Relaxed structures: B2TaNbO8

A uniaxial stress strained B2TaNbO8 along [110]. Positive strain is tensile. The atoms and the rest of the lattice relaxed, so that the only stress is the imposed one.

B2TaNbO8 (I-4m2), relaxed in LDA (VASP):
{"group": "I-4m2", "cell": {"a": 6.175, "c": 5.457}, "sites": [["B", "2a", 0, 0, 0], ["B", "2c", 0, 0.5, 0.25], ["Nb", "2d", 0, 0.5, 0.75], ["O", "8i", 0, 0.179, 0.8248], ["O", "8i", 0, 0.3211, 0.425], ["Ta", "2b", 0, 0, 0.5]]}

B2TaNbO8 (I-4m2), -1% uniaxial strain along [110], relaxed in LDA (VASP):
{"group": "F222", "cell": {"a": 5.465, "b": 8.646, "c": 8.777}, "sites": [["B", "4a", 0, 0, 0], ["B", "4c", 0.25, 0.25, 0.25], ["Nb", "4d", 0.25, 0.25, 0.75], ["O", "16k", 0.0752, 0.1602, 0.3393], ["O", "16k", 0.175, 0.0899, 0.9107], ["Ta", "4b", 0, 0, 0.5]]}

B2TaNbO8 (I-4m2), +1% uniaxial strain along [110], relaxed in LDA (VASP):
{"group": "F222", "cell": {"a": 5.448, "b": 8.691, "c": 8.82}, "sites": [["B", "4a", 0, 0, 0], ["B", "4d", 0.25, 0.25, 0.75], ["Nb", "4c", 0.25, 0.25, 0.25], ["O", "16k", 0.0748, 0.1604, 0.6609], ["O", "16k", 0.1754, 0.0897, 0.0891], ["Ta", "4b", 0, 0, 0.5]]}

B2TaNbO8 (I-4m2), +2% uniaxial strain along [110], relaxed in LDA (VASP):
{"group": "F222", "cell": {"a": 5.44, "b": 8.649, "c": 8.908}, "sites": [["B", "4a", 0, 0, 0], ["B", "4d", 0.25, 0.25, 0.75], ["Nb", "4c", 0.25, 0.25, 0.25], ["O", "16k", 0.0746, 0.1602, 0.6613], ["O", "16k", 0.1756, 0.0899, 0.0887], ["Ta", "4b", 0, 0, 0.5]]}

B2TaNbO8 (I-4m2), +2% uniaxial strain along [110], other dimensions held, relaxed in LDA (VASP):
{"group": "F222", "cell": {"a": 5.457, "b": 8.733, "c": 8.908}, "sites": [["B", "4a", 0, 0, 0], ["B", "4d", 0.25, 0.25, 0.75], ["Nb", "4c", 0.25, 0.25, 0.25], ["O", "16k", 0.074, 0.1606, 0.6613], ["O", "16k", 0.1762, 0.0894, 0.0887], ["Ta", "4b", 0, 0, 0.5]]}
